Relaxed structures: AgAlO2

Biaxial strain was applied to AgAlO2 in the (0001) plane. Positive strain is tensile. The atoms and the rest of the lattice relaxed, so that the only stress is the imposed one.

AgAlO2 (P63/mmc), -1% biaxial strain in the (0001) plane, relaxed in r2SCAN (VASP):
{"group": "P6_3/mmc", "cell": {"a": 2.851, "c": 12.285}, "sites": [["Ag", "2c", "1/3", "2/3", 0.25], ["Al", "2a", 0, 0, 0], ["O", "4f", "1/3", "2/3", 0.0782]]}

AgAlO2 (P63/mmc), -1% biaxial strain in the (0001) plane, relaxed in PBEsol (VASP):
{"group": "P6_3/mmc", "cell": {"a": 2.853, "c": 12.216}, "sites": [["Ag", "2c", "1/3", "2/3", 0.25], ["Al", "2a", 0, 0, 0], ["O", "4f", "1/3", "2/3", 0.079]]}

AgAlO2 (P63/mmc), -1% biaxial strain in the (0001) plane, relaxed in OFR2 (VASP):
{"group": "P6_3/mmc", "cell": {"a": 2.851, "c": 12.247}, "sites": [["Ag", "2c", "1/3", "2/3", 0.25], ["Al", "2a", 0, 0, 0], ["O", "4f", "1/3", "2/3", 0.0789]]}

AgAlO2 (P63/mmc), +1% biaxial strain in the (0001) plane, relaxed in r2SCAN (VASP):
{"group": "P6_3/mmc", "cell": {"a": 2.908, "c": 12.22}, "sites": [["Ag", "2c", "1/3", "2/3", 0.25], ["Al", "2a", 0, 0, 0], ["O", "4f", "1/3", "2/3", 0.0774]]}

AgAlO2 (P63/mmc), +1% biaxial strain in the (0001) plane, relaxed in OFR2 (VASP):
{"group": "P6_3/mmc", "cell": {"a": 2.908, "c": 12.176}, "sites": [["Ag", "2c", "1/3", "2/3", 0.25], ["Al", "2a", 0, 0, 0], ["O", "4f", "1/3", "2/3", 0.078]]}

AgAlO2 (P63/mmc), +2% biaxial strain in the (0001) plane, relaxed in r2SCAN (VASP):
{"group": "P6_3/mmc", "cell": {"a": 2.937, "c": 12.187}, "sites": [["Ag", "2c", "1/3", "2/3", 0.25], ["Al", "2a", 0, 0, 0], ["O", "4f", "1/3", "2/3", 0.0771]]}

AgAlO2 (P63/mmc), +2% biaxial strain in the (0001) plane, relaxed in PBEsol (VASP):
{"group": "P6_3/mmc", "cell": {"a": 2.94, "c": 12.109}, "sites": [["Ag", "2c", "1/3", "2/3", 0.25], ["Al", "2a", 0, 0, 0], ["O", "4f", "1/3", "2/3", 0.0778]]}

AgAlO2 (P63/mmc), +2% biaxial strain in the (0001) plane, relaxed in OFR2 (VASP):
{"group": "P6_3/mmc", "cell": {"a": 2.937, "c": 12.14}, "sites": [["Ag", "2c", "1/3", "2/3", 0.25], ["Al", "2a", 0, 0, 0], ["O", "4f", "1/3", "2/3", 0.0776]]}

AgAlO2 (P63/mmc), +2% biaxial strain in the (0001) plane, other dimensions held, relaxed in r2SCAN (VASP):
{"group": "P6_3/mmc", "cell": {"a": 2.937, "c": 12.253}, "sites": [["Ag", "2c", "1/3", "2/3", 0.25], ["Al", "2a", 0, 0, 0], ["O", "4f", "1/3", "2/3", 0.077]]}

AgAlO2 (P63/mmc), +2% biaxial strain in the (0001) plane, other dimensions held, relaxed in PBEsol (VASP):
{"group": "P6_3/mmc", "cell": {"a": 2.94, "c": 12.18}, "sites": [["Ag", "2c", "1/3", "2/3", 0.25], ["Al", "2a", 0, 0, 0], ["O", "4f", "1/3", "2/3", 0.0778]]}

AgAlO2 (P63/mmc), +2% biaxial strain in the (0001) plane, other dimensions held, relaxed in OFR2 (VASP):
{"group": "P6_3/mmc", "cell": {"a": 2.937, "c": 12.212}, "sites": [["Ag", "2c", "1/3", "2/3", 0.25], ["Al", "2a", 0, 0, 0], ["O", "4f", "1/3", "2/3", 0.0776]]}
